Relaxed structures: BaZn2Bi2

Films of BaZn2Bi2 with (10-11) faces were cut to different thicknesses. Each has the bulk's composition, and bare surfaces. Indices refer to the conventional cell of the ordered crystal (P-3m1). The in-plane lattice was held at the bulk's, and all atoms relaxed.

The (10-11) surface of BaZn2Bi2 (P-3m1), 3.6 Å film, relaxed in r2SCAN:
5
Lattice="4.7087 0 0 -2.3543 9.0815 0 0 0 15.174" pbc="T T F"
Bi 0 4.41 7.067
Zn 0 7.174 7.349
Ba 2.354 1.86 7.587
Zn 2.354 5.628 7.825
Bi 2.354 8.392 8.107

The (10-11) surface of BaZn2Bi2 (P-3m1), 3.6 Å film, relaxed in PBEsol:
5
Lattice="4.6714 0 0 -2.3357 8.9389 0 0 0 15.174" pbc="T T F"
Bi 0 4.327 7.045
Zn 0 7.079 7.324
Ba 2.336 1.831 7.587
Zn 2.336 5.522 7.85
Bi 2.336 8.274 8.129

The (10-11) surface of BaZn2Bi2 (P-3m1), 7.2 Å film, relaxed in r2SCAN:
10
Lattice="4.7087 0 0 -2.3543 9.0815 0 0 0 18.7816" pbc="T T F"
Bi 2.354 8.328 7.271
Zn 0 6.988 7.474
Ba 2.354 1.753 7.555
Bi 0 4.35 7.689
Zn 2.354 5.419 8.874
Zn 0 0.161 9.907
Bi 2.354 1.23 11.092
Ba 0 3.828 11.227
Zn 0 7.674 11.308
Bi 2.354 6.334 11.51

The (10-11) surface of BaZn2Bi2 (P-3m1), 7.2 Å film, relaxed in PBEsol:
10
Lattice="4.6714 0 0 -2.3357 8.9389 0 0 0 18.7816" pbc="T T F"
Bi 2.336 8.175 7.358
Bi 0 4.208 7.622
Zn 0 6.846 7.64
Ba 2.336 1.675 7.651
Zn 2.336 5.302 8.802
Zn 0 0.19 9.979
Ba 0 3.818 11.13
Zn 0 7.586 11.141
Bi 2.336 1.284 11.159
Bi 2.336 6.257 11.424

The (10-11) surface of BaZn2Bi2 (P-3m1), 10.8 Å film, relaxed in r2SCAN:
15
Lattice="4.7087 0 0 -2.3543 9.0815 0 0 0 22.3891" pbc="T T F"
Bi 2.354 8.315 7.335
Zn 0 6.97 7.476
Ba 2.354 1.722 7.605
Bi 0 4.327 7.601
Zn 2.354 5.419 8.738
Zn 2.354 8.925 10.078
Bi 2.354 1.071 11.032
Ba 0 3.72 11.195
Bi 2.354 6.37 11.357
Zn 0 7.597 12.312
Zn 2.354 2.022 13.652
Bi 0 3.114 14.788
Ba 2.354 5.719 14.785
Zn 0 0.471 14.913
Bi 0 8.207 15.054

The (10-11) surface of BaZn2Bi2 (P-3m1), 10.8 Å film, relaxed in PBEsol:
15
Lattice="4.6714 0 0 -2.3357 8.9389 0 0 0 22.3891" pbc="T T F"
Bi 2.336 8.146 7.382
Bi 0 4.171 7.618
Zn 0 6.81 7.603
Ba 2.336 1.637 7.683
Zn 2.336 5.278 8.733
Zn 2.336 8.811 10.092
Bi 2.336 1.066 11.064
Ba 0 3.662 11.195
Bi 2.336 6.258 11.325
Zn 0 7.452 12.298
Zn 2.336 2.046 13.656
Ba 2.336 5.687 14.706
Zn 0 0.514 14.787
Bi 0 3.153 14.771
Bi 0 8.117 15.007
